Tetragonal W2NiAl5 from first principles

W2NiAl5 was modelled from W2AgAl5 (P4/mmm; itself made from W2CuAl5 by substitution) by replacing Ag by Ni.

Structure relaxed by PBEsol in the program VASP. Relaxed separately: the machine-learned potential MACE-MPA-0.

Computing times, on virtual CPUs of a shared server
Method | k-points | One run
PBEsol (VASP) | 10×10×5 | 3 min on 2 CPUs
SCAN (VASP) | 10×10×5 | 27 min on 2 CPUs
MACE-MPA-0 | n/a | under 1 s on 1 CPU
One run is the wall time to compute the 8-atom cell from scratch, at fixed geometry with those k-points, plus any analysis of its bands, orbitals and charges, which differs between methods.

The density of states is a broadened average over interpolated bands, and can be 20% or more from the value at the Fermi level itself. The spins were started parallel, and another order may lie lower.

Tetragonal, P4/mmm (No. 123), with a = 3.742 Å, c = 8.159 Å
Al 4i (0, 1/2, 0.263), 1c (1/2, 1/2, 0)
Ni 1b (0, 0, 1/2)
W 1a (0, 0, 0), 1d (1/2, 1/2, 1/2)

Property | Method and value
Formation energy (eV/atom) | PBEsol gives −0.137, MACE-MPA-0 gives −0.141
Spin moment per atom (μB) | PBEsol gives 0.02
Volume per atom (Å³) | PBEsol gives 14.28, MACE-MPA-0 gives 14.26
Density of states at E_F (states/eV per atom) | PBEsol gives 0.57

It has no band gap in PBEsol, and the states at the Fermi level are mainly Ni d and W d. The force field EAM disagrees on the volume per atom, giving 16.08 Å³.

At 0 K, MACE-MPA-0 finds almost no stiffness against one strain.